Relaxed structures: LaIrSi3

In LaIrSi3, one Si atom in 15 (5-fold site) was replaced by Al, Ge or As. All runs used one cell of 25 atoms, in which the atoms and the lattice relaxed.

Al substituting for Si (5-fold site) in LaIrSi3 (I4mm), 1 in 15, relaxed in r2SCAN (VASP):
{"group": "I4", "cell": {"a": 9.604, "c": 9.905}, "sites": [["Al", "2a", 0, 0, 0.9901], ["Ir", "2a", 0, 0, 0.7413], ["Ir", "8c", 0.1003, 0.3022, 0.2465], ["La", "2a", 0, 0, 0.397], ["La", "8c", 0.1006, 0.3007, 0.9013], ["Si", "4b", 0, 0.5, 0.1379], ["Si", "8c", 0.0993, 0.2997, 0.487], ["Si", "8c", 0.0994, 0.7998, 0.6376], ["Si", "8c", 0.104, 0.7927, 0.1397]]}

Al substituting for Si (5-fold site) in LaIrSi3 (I4mm), 1 in 15, relaxed in PBEsol (VASP):
{"group": "I4", "cell": {"a": 9.537, "c": 9.85}, "sites": [["Al", "2a", 0, 0, 0.9905], ["Ir", "2a", 0, 0, 0.742], ["Ir", "8c", 0.1004, 0.3021, 0.247], ["La", "2a", 0, 0, 0.3971], ["La", "8c", 0.1006, 0.3011, 0.901], ["Si", "4b", 0, 0.5, 0.1374], ["Si", "8c", 0.0994, 0.7998, 0.6371], ["Si", "8c", 0.0994, 0.2997, 0.4871], ["Si", "8c", 0.1038, 0.7931, 0.1398]]}

Ge substituting for Si (5-fold site) in LaIrSi3 (I4mm), 1 in 15, relaxed in r2SCAN (VASP):
{"group": "I4", "cell": {"a": 9.607, "c": 9.897}, "sites": [["Ge", "2a", 0, 0, 0.99], ["Ir", "2a", 0, 0, 0.7412], ["Ir", "8c", 0.1007, 0.3009, 0.2457], ["La", "2a", 0, 0, 0.399], ["La", "8c", 0.0995, 0.3001, 0.9024], ["Si", "4b", 0, 0.5, 0.1378], ["Si", "8c", 0.0998, 0.8002, 0.6364], ["Si", "8c", 0.0999, 0.2997, 0.4868], ["Si", "8c", 0.1036, 0.7923, 0.1405]]}

Ge substituting for Si (5-fold site) in LaIrSi3 (I4mm), 1 in 15, relaxed in PBEsol (VASP):
{"group": "I4", "cell": {"a": 9.539, "c": 9.833}, "sites": [["Ge", "2a", 0, 0, 0.9909], ["Ir", "2a", 0, 0, 0.7423], ["Ir", "8c", 0.1007, 0.3009, 0.2463], ["La", "2a", 0, 0, 0.3991], ["La", "8c", 0.0997, 0.3002, 0.9018], ["Si", "4b", 0, 0.5, 0.1373], ["Si", "8c", 0.0996, 0.8, 0.6361], ["Si", "8c", 0.0998, 0.2997, 0.4871], ["Si", "8c", 0.1033, 0.7931, 0.1401]]}

As substituting for Si (5-fold site) in LaIrSi3 (I4mm), 1 in 15, relaxed in r2SCAN (VASP):
{"group": "I4", "cell": {"a": 9.617, "c": 9.902}, "sites": [["As", "2a", 0, 0, 0.9876], ["Ir", "2a", 0, 0, 0.7398], ["Ir", "8c", 0.1011, 0.3, 0.2447], ["La", "2a", 0, 0, 0.3984], ["La", "8c", 0.098, 0.2993, 0.904], ["Si", "4b", 0, 0.5, 0.1384], ["Si", "8c", 0.1001, 0.2993, 0.4859], ["Si", "8c", 0.101, 0.801, 0.6351], ["Si", "8c", 0.1063, 0.7858, 0.1428]]}

As substituting for Si (5-fold site) in LaIrSi3 (I4mm), 1 in 15, relaxed in PBEsol (VASP):
{"group": "I4", "cell": {"a": 9.549, "c": 9.834}, "sites": [["As", "2a", 0, 0, 0.9898], ["Ir", "2a", 0, 0, 0.7416], ["Ir", "8c", 0.1009, 0.2999, 0.2453], ["La", "2a", 0, 0, 0.3994], ["La", "8c", 0.0985, 0.2996, 0.9031], ["Si", "4b", 0, 0.5, 0.1378], ["Si", "8c", 0.0999, 0.2994, 0.4861], ["Si", "8c", 0.1001, 0.8005, 0.6353], ["Si", "8c", 0.1054, 0.7881, 0.1417]]}
